Relaxed structures: Fe4Ni3

Films of Fe4Ni3 with (110) faces were cut to different thicknesses. Each has the bulk's composition, and bare surfaces. Indices refer to the conventional cell of the ordered crystal (C2/m). On the cubic axes of the simpler crystal in which Fe and Ni aren't told apart, (110) is of the type {431}. The in-plane lattice was held at the bulk's, and all atoms relaxed.

Fe4Ni3 (C2/m), spin-polarized, relaxed in PBE (VASP):
{"group": "C2/m", "cell": {"a": 15.978, "b": 4.071, "c": 2.462, "beta": 93.31}, "sites": [["Fe", "4i", 0.1398, 0, 0.9405], ["Fe", "4i", 0.2149, 0.5, 0.6505], ["Ni", "2c", 0, 0, 0.5], ["Ni", "4i", 0.0715, 0.5, 0.2333]]}

The (110) surface of Fe4Ni3 (C2/m), 3.9 Å film, spin-polarized, relaxed in PBE (VASP):
7
Lattice="2.4618 -0.0033 0 -0.4507 8.2323 0 0 0 16.3853" pbc="T T F"
Ni 0.087 0.559 6.735
Fe 1.328 2.694 7.144
Fe 2.186 5.014 7.459
Ni 0.782 7.219 8.193
Fe 2.29 1.188 8.926
Fe 0.685 3.511 9.242
Ni 1.927 5.646 9.65

The (110) surface of Fe4Ni3 (C2/m), 7.9 Å film, spin-polarized, relaxed in PBE (VASP):
14
Lattice="2.4618 -0.0033 0 -0.4507 8.2323 0 0 0 20.3344" pbc="T T F"
Ni 0.259 0.615 6.619
Fe 1.342 2.774 7.129
Fe -0.208 5.038 7.704
Ni 0.937 7.18 8.029
Fe 2.205 1.12 8.794
Fe 0.586 3.394 9.31
Ni 1.385 5.644 9.927
Ni 0.179 7.781 10.407
Fe 1.429 1.799 11.024
Fe -0.19 4.072 11.54
Ni 0.627 6.245 12.306
Fe 2.223 0.155 12.63
Fe 0.673 2.419 13.206
Ni 1.756 4.578 13.715

The (110) surface of Fe4Ni3 (C2/m), 11.8 Å film, spin-polarized, relaxed in PBE (VASP):
21
Lattice="2.4618 -0.0033 0 -0.4507 8.2323 0 0 0 24.2834" pbc="T T F"
Ni 0.757 0.777 6.754
Fe 1.584 3.006 7.209
Fe 0.215 5.196 7.743
Ni 1.464 7.281 8.044
Fe 2.315 1.313 8.821
Fe 0.723 3.537 9.447
Ni 1.722 5.702 9.96
Ni 0.4 7.865 10.284
Fe 1.445 1.871 11.047
Fe 2.201 4.077 11.75
Ni 0.783 6.206 12.142
Fe 2.278 0.101 12.533
Fe 0.572 2.31 13.237
Ni 1.165 4.548 13.999
Ni -0.157 6.711 14.323
Fe 1.293 0.644 14.836
Fe 2.163 2.865 15.462
Ni 0.102 5.132 16.239
Fe 1.351 7.217 16.54
Fe 0.432 1.175 17.074
Ni 1.26 3.403 17.53
